Relaxed structures: TaMo5W3

In TaMo5W3, every Ta atom was replaced by Al or Nb. Each began in the structure of TaMo5W3, and the atoms and the lattice relaxed within its symmetry.

TaMo5W3 (Imm2), relaxed in SOGGA (VASP):
{"group": "Imm2", "cell": {"a": 3.147, "b": 9.441, "c": 9.444}, "sites": [["Mo", "2a", 0, 0, 0.3344], ["Mo", "4d", 0, 0.3313, 0.3317], ["Mo", "4d", 0, 0.3342, 0.9999], ["Ta", "2a", 0, 0, 0.9987], ["W", "2a", 0, 0, 0.6656], ["W", "4d", 0, 0.3312, 0.669]]}

AlMo5W3 (Imm2), relaxed in PBEsol (Quantum ESPRESSO):
{"group": "Imm2", "cell": {"a": 3.126, "b": 9.393, "c": 9.386}, "sites": [["Al", "2a", 0, 0, 0.9991], ["Mo", "2a", 0, 0, 0.3294], ["Mo", "4d", 0, 0.33, 0.9998], ["Mo", "4d", 0, 0.3307, 0.3315], ["W", "2a", 0, 0, 0.6705], ["W", "4d", 0, 0.3303, 0.6692]]}

AlMo5W3 (Imm2), relaxed in SOGGA (VASP):
{"group": "Imm2", "cell": {"a": 3.122, "b": 9.386, "c": 9.379}, "sites": [["Al", "2a", 0, 0, 0.999], ["Mo", "2a", 0, 0, 0.3295], ["Mo", "4d", 0, 0.3301, 0.9997], ["Mo", "4d", 0, 0.3308, 0.3316], ["W", "2a", 0, 0, 0.6704], ["W", "4d", 0, 0.3303, 0.6692]]}

NbMo5W3 (Imm2), relaxed in PBEsol (Quantum ESPRESSO):
{"group": "Imm2", "cell": {"a": 3.15, "b": 9.447, "c": 9.451}, "sites": [["Mo", "2a", 0, 0, 0.6654], ["Mo", "4d", 0, 0.3315, 0.6682], ["Mo", "4d", 0, 0.3344, 0.0001], ["Nb", "2a", 0, 0, 0.0013], ["W", "2a", 0, 0, 0.3346], ["W", "4d", 0, 0.3314, 0.3311]]}

NbMo5W3 (Imm2), relaxed in SOGGA (VASP):
{"group": "Imm2", "cell": {"a": 3.146, "b": 9.436, "c": 9.44}, "sites": [["Mo", "2a", 0, 0, 0.3345], ["Mo", "4d", 0, 0.3316, 0.3319], ["Mo", "4d", 0, 0.3343, 0.9999], ["Nb", "2a", 0, 0, 0.9988], ["W", "2a", 0, 0, 0.6655], ["W", "4d", 0, 0.3314, 0.6688]]}
